Relaxed structures: Ca2Mg3Ag

In Ca2Mg3Ag, one Ag atom in 6 was replaced by Hg or Pb. All runs used one cell of 36 atoms, in which the atoms and the lattice relaxed.

Ca2Mg3Ag (P63/mmc), relaxed in r2SCAN:
{"group": "P6_3/mmc", "cell": {"a": 6.099, "c": 9.669}, "sites": [["Ag", "2a", 0, 0, 0], ["Ca", "4f", "1/3", "2/3", 0.559], ["Mg", "6h", 0.1639, 0.3278, 0.25]]}

Ca2Mg3Ag (P63/mmc), relaxed in PBEsol:
{"group": "P6_3/mmc", "cell": {"a": 6.055, "c": 9.532}, "sites": [["Ag", "2a", 0, 0, 0], ["Ca", "4f", "1/3", "2/3", 0.5585], ["Mg", "6h", 0.1641, 0.3282, 0.25]]}

Ca2Mg3Ag (P63/mmc), relaxed in HSE06:
{"group": "P6_3/mmc", "cell": {"a": 6.139, "c": 9.755}, "sites": [["Ag", "2a", 0, 0, 0], ["Ca", "4f", "1/3", "2/3", 0.5595], ["Mg", "6h", 0.1645, 0.3289, 0.25]]}

Hg substituting for Ag in Ca2Mg3Ag (P63/mmc), 1 in 6, relaxed in r2SCAN:
{"group": "R-3", "cell": {"a": 10.567, "c": 29.03}, "sites": [["Ag", "3b", 0, 0, 0.5], ["Ag", "6c", 0, 0, 0.1665], ["Ag", "6c", 0, 0, 0.3335], ["Ca", "18f", 0, 0.667, 0.4804], ["Ca", "18f", 0.0001, 0.6666, 0.6863], ["Hg", "3a", 0, 0, 0], ["Mg", "18f", 0, 0.1647, 0.0843], ["Mg", "18f", 0.0001, 0.1638, 0.4167], ["Mg", "18f", 0.0002, 0.8364, 0.25]]}

Hg substituting for Ag in Ca2Mg3Ag (P63/mmc), 1 in 6, relaxed in PBEsol:
{"group": "R-3", "cell": {"a": 10.491, "c": 28.651}, "sites": [["Ag", "3b", 0, 0, 0.5], ["Ag", "6c", 0, 0, 0.1667], ["Ag", "6c", 0, 0, 0.3335], ["Ca", "18f", 0.0001, 0.3332, 0.6472], ["Ca", "18f", 0.0001, 0.333, 0.5195], ["Hg", "3a", 0, 0, 0], ["Mg", "18f", 0, 0.835, 0.9155], ["Mg", "18f", 0.0001, 0.8361, 0.25], ["Mg", "18f", 0.0001, 0.1641, 0.4167]]}

Hg substituting for Ag in Ca2Mg3Ag (P63/mmc), 1 in 6, relaxed in HSE06:
{"group": "R-3", "cell": {"a": 10.636, "c": 29.269}, "sites": [["Ag", "3b", 0, 0, 0.5], ["Ag", "6c", 0, 0, 0.1664], ["Ag", "6c", 0, 0, 0.3335], ["Ca", "18f", 0, 0.6671, 0.4803], ["Ca", "18f", 0.0001, 0.667, 0.0198], ["Hg", "3a", 0, 0, 0], ["Mg", "18f", 0, 0.1652, 0.0842], ["Mg", "18f", 0.0002, 0.1644, 0.4168], ["Mg", "18f", 0.0003, 0.836, 0.2499]]}

Pb substituting for Ag in Ca2Mg3Ag (P63/mmc), 1 in 6, relaxed in r2SCAN:
{"group": "R-3", "cell": {"a": 10.573, "c": 29.221}, "sites": [["Ag", "3b", 0, 0, 0.5], ["Ag", "6c", 0, 0, 0.1672], ["Ag", "6c", 0, 0, 0.3335], ["Ca", "18f", 0.0003, 0.3341, 0.0198], ["Ca", "18f", 0.001, 0.3321, 0.4803], ["Mg", "18f", 0.0001, 0.1637, 0.5832], ["Mg", "18f", 0.0005, 0.1669, 0.9129], ["Mg", "18f", 0.0005, 0.8366, 0.7501], ["Pb", "3a", 0, 0, 0]]}

Pb substituting for Ag in Ca2Mg3Ag (P63/mmc), 1 in 6, relaxed in PBEsol:
{"group": "R-3", "cell": {"a": 10.5, "c": 28.838}, "sites": [["Ag", "3b", 0, 0, 0.5], ["Ag", "6c", 0, 0, 0.1675], ["Ag", "6c", 0, 0, 0.3336], ["Ca", "18f", 0.0004, 0.6661, 0.0196], ["Ca", "18f", 0.001, 0.6689, 0.4803], ["Mg", "18f", 0.0001, 0.8362, 0.5832], ["Mg", "18f", 0.0004, 0.8332, 0.9126], ["Mg", "18f", 0.0004, 0.1641, 0.75], ["Pb", "3a", 0, 0, 0]]}

Pb substituting for Ag in Ca2Mg3Ag (P63/mmc), 1 in 6, relaxed in HSE06:
{"group": "R-3", "cell": {"a": 10.636, "c": 29.457}, "sites": [["Ag", "3b", 0, 0, 0.5], ["Ag", "6c", 0, 0, 0.1671], ["Ag", "6c", 0, 0, 0.3336], ["Ca", "18f", 0.0002, 0.6671, 0.6467], ["Ca", "18f", 0.001, 0.3322, 0.4802], ["Mg", "18f", 0.0001, 0.8358, 0.4169], ["Mg", "18f", 0.0005, 0.836, 0.7501], ["Mg", "18f", 0.0007, 0.1674, 0.9132], ["Pb", "3a", 0, 0, 0]]}
